Computed properties of Pb8Mg2TeS5Se4 (Amm2)

Pb8Mg2TeS5Se4 was derived from Pb4CdS3Se2 (I4mm; itself made from PbS by substitution) by replacing Cd by Mg, then replacing 16.7% of the S by Te in an ordered pattern.

Structure relaxed by HSE06 in the program VASP. Relaxed separately: r2SCAN (VASP).

Computing times, on virtual CPUs of a shared Intel Xeon server
Method | k-points | One run
HSE06 (VASP) | 2×2×2 | 9.7 min on 16 CPUs
r2SCAN (VASP) | 4×4×4 | 4.3 min on 12 CPUs
SCAN+rVV10 (VASP) | 4×4×4 | 7.7 min on 6 CPUs
r2SCANh (VASP) | 2×2×2 | 5.5 min on 16 CPUs
G0W0@r2SCAN (VASP) | 2×2×2 | 63 min on 16 CPUs
One run is the wall time to compute the 20-atom cell from scratch, at fixed geometry with those k-points, plus any analysis of its bands, orbitals and charges, which differs between methods. Semilocal runs correct the energies, forces and stresses of HSE06 (VASP) for a coarse k-mesh, and a single run's time leaves them out.

A machine-learned potential finds that this structure, once disturbed, distorts and gains at least 7 meV per atom. Spin-orbit coupling is left out of the properties listed below, though the crystal holds Pb and Te. The formation energy's elemental references include the S8 molecule. The HSE06 k-mesh is coarse, which can put its gap about 0.1 eV off.

The crystal is orthorhombic (Amm2). Its primitive cell in POSCAR format:
Pb8Mg2TeS5Se4
1.0
4.2726 4.2726 0
4.2728 -4.2728 0
-2.1363 -2.1363 -14.938
Te S Se Mg Pb
1 5 4 2 8
Direct
0.811 0.5 0.622
0.3117 0 0.6234
0.6951 0 0.3901
0.1963 0.5 0.3927
0.6025 0.5 0.2051
0.1056 0 0.2111
0.9001 0 0.8002
0.3999 0.5 0.7997
0.4866 0 0.9731
0.9925 0.5 0.985
0.9055 0.5 0.8111
0.3962 0 0.7923
0.9962 0 0.9925
0.4962 0.5 0.9924
0.8028 0 0.6057
0.3028 0.5 0.6057
0.6958 0.5 0.3917
0.1987 0 0.3974
0.6016 0 0.2032
0.1028 0.5 0.2056

Method | Band gap (eV) | Formation energy (eV/atom) | Volume per atom (Å³) | Harmonic-mean electron mass (m_e)
HSE06 | 1.05 | −0.662 | 27.27 | n/a
r2SCAN | 0.77 | −0.750 | 27.34 | 0.323

In HSE06 the gap is direct in this ordered cell; the valence edge is mainly Te p and Pb s; the conduction edge is mainly Pb p. PBEsol in the program VASP disagrees on the band gap, giving 0.30 eV.

At 0 K, the machine-learned potential PET-OMat-S finds it unstable, with imaginary vibration at the zone centre (down to 94i cm⁻¹).